Relaxed structures: VNbO4

Biaxial strain was applied to VNbO4 in the (001) plane. Positive strain is tensile. Indices refer to the conventional cell of the ordered crystal (Cmmm). On the tetragonal axes of the simpler crystal in which V and Nb aren't told apart, (001) is of the type {001}. The atoms and the rest of the lattice relaxed, so that the only stress is the imposed one.

VNbO4 (Cmmm), +1% biaxial strain in the (001) plane, spin-polarized, relaxed in r2SCAN (VASP):
{"group": "Cmmm", "cell": {"a": 6.635, "b": 6.744, "c": 3.0}, "sites": [["Nb", "2a", 0, 0, 0], ["O", "4g", 0.1993, 0.5, 0], ["O", "4j", 0, 0.1949, 0.5], ["V", "2c", 0, 0.5, 0.5]]}

VNbO4 (Cmmm), +2% biaxial strain in the (001) plane, spin-polarized, relaxed in r2SCAN (VASP):
{"group": "Cmmm", "cell": {"a": 6.701, "b": 6.811, "c": 2.984}, "sites": [["Nb", "2a", 0, 0, 0], ["O", "4g", 0.1998, 0.5, 0], ["O", "4j", 0, 0.1943, 0.5], ["V", "2c", 0, 0.5, 0.5]]}

VNbO4 (Cmmm), +2% biaxial strain in the (001) plane, spin-polarized, relaxed in PBEsol (VASP):
{"group": "Cmmm", "cell": {"a": 6.7, "b": 6.793, "c": 2.904}, "sites": [["Nb", "2a", 0, 0, 0], ["O", "4g", 0.1975, 0.5, 0], ["O", "4j", 0, 0.2048, 0.5], ["V", "2c", 0, 0.5, 0.5]]}

VNbO4 (Cmmm), +3% biaxial strain in the (001) plane, spin-polarized, relaxed in r2SCAN (VASP):
{"group": "Cmmm", "cell": {"a": 6.767, "b": 6.877, "c": 2.969}, "sites": [["Nb", "2a", 0, 0, 0], ["O", "4g", 0.2002, 0.5, 0], ["O", "4j", 0, 0.1936, 0.5], ["V", "2c", 0, 0.5, 0.5]]}

VNbO4 (Cmmm), +3% biaxial strain in the (001) plane, spin-polarized, relaxed in PBEsol (VASP):
{"group": "Cmmm", "cell": {"a": 6.765, "b": 6.86, "c": 2.881}, "sites": [["Nb", "2a", 0, 0, 0], ["O", "4g", 0.1976, 0.5, 0], ["O", "4j", 0, 0.2052, 0.5], ["V", "2c", 0, 0.5, 0.5]]}

VNbO4 (Cmmm), +3% biaxial strain in the (001) plane, other dimensions held, spin-polarized, relaxed in r2SCAN (VASP):
{"group": "Cmmm", "cell": {"a": 6.767, "b": 6.877, "c": 3.018}, "sites": [["Nb", "2a", 0, 0, 0], ["O", "4g", 0.2, 0.5, 0], ["O", "4j", 0, 0.1912, 0.5], ["V", "2c", 0, 0.5, 0.5]]}

VNbO4 (Cmmm), +3% biaxial strain in the (001) plane, other dimensions held, spin-polarized, relaxed in PBEsol (VASP):
{"group": "Cmmm", "cell": {"a": 6.765, "b": 6.86, "c": 2.954}, "sites": [["Nb", "2a", 0, 0, 0], ["O", "4g", 0.197, 0.5, 0], ["O", "4j", 0, 0.1999, 0.5], ["V", "2c", 0, 0.5, 0.5]]}
